Relaxed structures: YScGaN3

In YScGaN3, every Ga atom was replaced by B, Al or In. Each began in the structure of YScGaN3, and the atoms and the lattice relaxed within its symmetry.

YScBN3 (P3m1), unstable to distortion according to a learned potential, relaxed in PBEsol (VASP):
{"group": "P3m1", "cell": {"a": 3.117, "c": 7.286}, "sites": [["B", "1b", "1/3", "2/3", 0.0055], ["N", "1a", 0, 0, 0.8826], ["N", "1b", "1/3", "2/3", 0.4856], ["N", "1c", "2/3", "1/3", 0.1361], ["Sc", "1a", 0, 0, 0.3043], ["Y", "1c", "2/3", "1/3", 0.6859]]}

YScBN3 (P3m1), unstable to distortion according to a learned potential, relaxed in r2SCAN (VASP):
{"group": "P3m1", "cell": {"a": 3.144, "c": 7.344}, "sites": [["B", "1b", "1/3", "2/3", 0.0053], ["N", "1a", 0, 0, 0.8811], ["N", "1b", "1/3", "2/3", 0.4862], ["N", "1c", "2/3", "1/3", 0.1373], ["Sc", "1a", 0, 0, 0.3046], ["Y", "1c", "2/3", "1/3", 0.6855]]}

YScAlN3 (P3m1), held on the lattice of YScGaN3, relaxed in PBEsol (VASP):
{"group": "P3m1", "cell": {"a": 3.233, "c": 7.69}, "sites": [["Al", "1b", "1/3", "2/3", 0.0059], ["N", "1a", 0, 0, 0.8622], ["N", "1b", "1/3", "2/3", 0.4869], ["N", "1c", "2/3", "1/3", 0.1532], ["Sc", "1a", 0, 0, 0.3174], ["Y", "1c", "2/3", "1/3", 0.6743]]}

YScAlN3 (P3m1), held on the lattice of YScGaN3, relaxed in r2SCAN (VASP):
{"group": "P3m1", "cell": {"a": 3.248, "c": 7.752}, "sites": [["Al", "1b", "1/3", "2/3", 0.006], ["N", "1a", 0, 0, 0.8628], ["N", "1b", "1/3", "2/3", 0.487], ["N", "1c", "2/3", "1/3", 0.152], ["Sc", "1a", 0, 0, 0.3174], ["Y", "1c", "2/3", "1/3", 0.6748]]}
